Relaxed structures: LuNiSb

In LuNiSb, every Lu atom was replaced by Sc or Y. Each began in the structure of LuNiSb, and the atoms and the lattice relaxed within its symmetry.

ScNiSb (F-43m), relaxed in LDA (GPAW):
{"group": "F-43m", "cell": {"a": 5.961}, "sites": [["Ni", "4c", 0.25, 0.25, 0.25], ["Sb", "4a", 0, 0, 0], ["Sc", "4b", 0, 0, 0.5]]}

ScNiSb (F-43m), held on the lattice of LuNiSb, spin-polarized, relaxed in PBEsol (VASP):
{"group": "F-43m", "cell": {"a": 6.184}, "sites": [["Ni", "4c", 0.25, 0.25, 0.25], ["Sb", "4a", 0, 0, 0], ["Sc", "4b", 0, 0, 0.5]]}

ScNiSb (F-43m), held on the lattice of LuNiSb, spin-polarized, relaxed in LDA (GPAW):
{"group": "F-43m", "cell": {"a": 6.104}, "sites": [["Ni", "4c", 0.25, 0.25, 0.25], ["Sb", "4a", 0, 0, 0], ["Sc", "4b", 0, 0, 0.5]]}
